Relaxed structures: Zr3Ti2Sb3

In Zr3Ti2Sb3, one Ti atom in 8 was replaced by V, Nb or W. All runs used one cell of 32 atoms, in which the atoms and the lattice relaxed.

Zr3Ti2Sb3 (P63/mcm), relaxed in r2SCAN:
{"group": "P6_3/mcm", "cell": {"a": 8.29, "c": 5.582}, "sites": [["Sb", "6g", 0, 0.3965, 0.75], ["Ti", "4d", "1/3", "2/3", 0], ["Zr", "6g", 0, 0.2459, 0.25]]}

Zr3Ti2Sb3 (P63/mcm), relaxed in PBEsol:
{"group": "P6_3/mcm", "cell": {"a": 8.209, "c": 5.524}, "sites": [["Sb", "6g", 0, 0.3976, 0.75], ["Ti", "4d", "1/3", "2/3", 0], ["Zr", "6g", 0, 0.2441, 0.25]]}

Zr3Ti2Sb3 (P63/mcm), relaxed in r2SCAN+rVV10:
{"group": "P6_3/mcm", "cell": {"a": 8.263, "c": 5.563}, "sites": [["Sb", "6g", 0, 0.397, 0.75], ["Ti", "4d", "1/3", "2/3", 0], ["Zr", "6g", 0, 0.2451, 0.25]]}

V substituting for Ti in Zr3Ti2Sb3 (P63/mcm), 1 in 8, relaxed in r2SCAN:
{"group": "P312", "cell": {"a": 8.275, "c": 11.143}, "sites": [["Sb", "6l", 0.0006, 0.398, 0.3746], ["Sb", "6l", 0.0015, 0.3965, 0.8768], ["Ti", "1d", "1/3", "2/3", 0.5], ["Ti", "1e", "2/3", "1/3", 0], ["Ti", "1f", "2/3", "1/3", 0.5], ["Ti", "2h", "1/3", "2/3", 0.2463], ["Ti", "2i", "2/3", "1/3", 0.2494], ["V", "1c", "1/3", "2/3", 0], ["Zr", "6l", 0.2442, 0.0002, 0.625], ["Zr", "6l", 0.2481, 0.0006, 0.1258]]}

V substituting for Ti in Zr3Ti2Sb3 (P63/mcm), 1 in 8, relaxed in PBEsol:
{"group": "P312", "cell": {"a": 8.194, "c": 11.027}, "sites": [["Sb", "6l", 0.0006, 0.3988, 0.3747], ["Sb", "6l", 0.0019, 0.3986, 0.8768], ["Ti", "1d", "1/3", "2/3", 0.5], ["Ti", "1e", "2/3", "1/3", 0], ["Ti", "1f", "2/3", "1/3", 0.5], ["Ti", "2h", "1/3", "2/3", 0.2464], ["Ti", "2i", "2/3", "1/3", 0.2494], ["V", "1c", "1/3", "2/3", 0], ["Zr", "6l", 0.2432, 0.0002, 0.6253], ["Zr", "6l", 0.2453, 0.001, 0.1257]]}

V substituting for Ti in Zr3Ti2Sb3 (P63/mcm), 1 in 8, relaxed in r2SCAN+rVV10:
{"group": "P312", "cell": {"a": 8.248, "c": 11.104}, "sites": [["Sb", "6l", 0.0006, 0.3988, 0.3745], ["Sb", "6l", 0.0015, 0.3968, 0.877], ["Ti", "1d", "1/3", "2/3", 0.5], ["Ti", "1e", "2/3", "1/3", 0], ["Ti", "1f", "2/3", "1/3", 0.5], ["Ti", "2h", "1/3", "2/3", 0.2463], ["Ti", "2i", "2/3", "1/3", 0.2493], ["V", "1c", "1/3", "2/3", 0], ["Zr", "6l", 0.2428, 0.0002, 0.6249], ["Zr", "6l", 0.2477, 0.0006, 0.1259]]}

Nb substituting for Ti in Zr3Ti2Sb3 (P63/mcm), 1 in 8, relaxed in r2SCAN:
{"group": "P312", "cell": {"a": 8.297, "c": 11.176}, "sites": [["Nb", "1c", "1/3", "2/3", 0], ["Sb", "6l", 0.0002, 0.3974, 0.3746], ["Sb", "6l", 0.3955, 0.0032, 0.8747], ["Ti", "1d", "1/3", "2/3", 0.5], ["Ti", "1e", "2/3", "1/3", 0], ["Ti", "1f", "2/3", "1/3", 0.5], ["Ti", "2h", "1/3", "2/3", 0.2496], ["Ti", "2i", "2/3", "1/3", 0.2502], ["Zr", "6l", 0.0017, 0.2508, 0.1251], ["Zr", "6l", 0.2441, 0.0001, 0.624]]}

Nb substituting for Ti in Zr3Ti2Sb3 (P63/mcm), 1 in 8, relaxed in PBEsol:
{"group": "P312", "cell": {"a": 8.215, "c": 11.061}, "sites": [["Nb", "1c", "1/3", "2/3", 0], ["Sb", "6l", 0.0003, 0.3982, 0.3748], ["Sb", "6l", 0.3972, 0.0031, 0.8744], ["Ti", "1d", "1/3", "2/3", 0.5], ["Ti", "1e", "2/3", "1/3", 0], ["Ti", "1f", "2/3", "1/3", 0.5], ["Ti", "2h", "1/3", "2/3", 0.2495], ["Ti", "2i", "2/3", "1/3", 0.2505], ["Zr", "6l", 0.0015, 0.248, 0.1249], ["Zr", "6l", 0.2431, 0.0002, 0.6242]]}

Nb substituting for Ti in Zr3Ti2Sb3 (P63/mcm), 1 in 8, relaxed in r2SCAN+rVV10:
{"group": "P312", "cell": {"a": 8.27, "c": 11.137}, "sites": [["Nb", "1c", "1/3", "2/3", 0], ["Sb", "6l", 0.0002, 0.3983, 0.3745], ["Sb", "6l", 0.3958, 0.0032, 0.8748], ["Ti", "1d", "1/3", "2/3", 0.5], ["Ti", "1e", "2/3", "1/3", 0], ["Ti", "1f", "2/3", "1/3", 0.5], ["Ti", "2h", "1/3", "2/3", 0.2496], ["Ti", "2i", "2/3", "1/3", 0.2502], ["Zr", "6l", 0.0017, 0.2503, 0.1253], ["Zr", "6l", 0.2427, 0, 0.6239]]}

W substituting for Ti in Zr3Ti2Sb3 (P63/mcm), 1 in 8, relaxed in r2SCAN:
{"group": "P312", "cell": {"a": 8.279, "c": 11.157}, "sites": [["Sb", "6l", 0.0007, 0.3978, 0.3748], ["Sb", "6l", 0.3958, 0.0022, 0.8759], ["Ti", "1d", "1/3", "2/3", 0.5], ["Ti", "1e", "2/3", "1/3", 0], ["Ti", "1f", "2/3", "1/3", 0.5], ["Ti", "2h", "1/3", "2/3", 0.2465], ["Ti", "2i", "2/3", "1/3", 0.2503], ["W", "1c", "1/3", "2/3", 0], ["Zr", "6l", 0.0013, 0.2503, 0.1251], ["Zr", "6l", 0.2443, 0.0002, 0.625]]}

W substituting for Ti in Zr3Ti2Sb3 (P63/mcm), 1 in 8, relaxed in PBEsol:
{"group": "P312", "cell": {"a": 8.199, "c": 11.045}, "sites": [["Sb", "6l", 0.0009, 0.3987, 0.3749], ["Sb", "6l", 0.3975, 0.0023, 0.8755], ["Ti", "1d", "1/3", "2/3", 0.5], ["Ti", "1e", "2/3", "1/3", 0], ["Ti", "1f", "2/3", "1/3", 0.5], ["Ti", "2h", "1/3", "2/3", 0.2466], ["Ti", "2i", "2/3", "1/3", 0.2506], ["W", "1c", "1/3", "2/3", 0], ["Zr", "6l", 0.001, 0.2475, 0.1249], ["Zr", "6l", 0.2434, 0.0004, 0.6252]]}

W substituting for Ti in Zr3Ti2Sb3 (P63/mcm), 1 in 8, relaxed in r2SCAN+rVV10:
{"group": "P312", "cell": {"a": 8.252, "c": 11.117}, "sites": [["Sb", "6l", 0.0007, 0.3989, 0.3746], ["Sb", "6l", 0.396, 0.0023, 0.8761], ["Ti", "1d", "1/3", "2/3", 0.5], ["Ti", "1e", "2/3", "1/3", 0], ["Ti", "1f", "2/3", "1/3", 0.5], ["Ti", "2h", "1/3", "2/3", 0.2466], ["Ti", "2i", "2/3", "1/3", 0.2502], ["W", "1c", "1/3", "2/3", 0], ["Zr", "6l", 0.0013, 0.25, 0.1254], ["Zr", "6l", 0.2426, 0.0002, 0.6248]]}
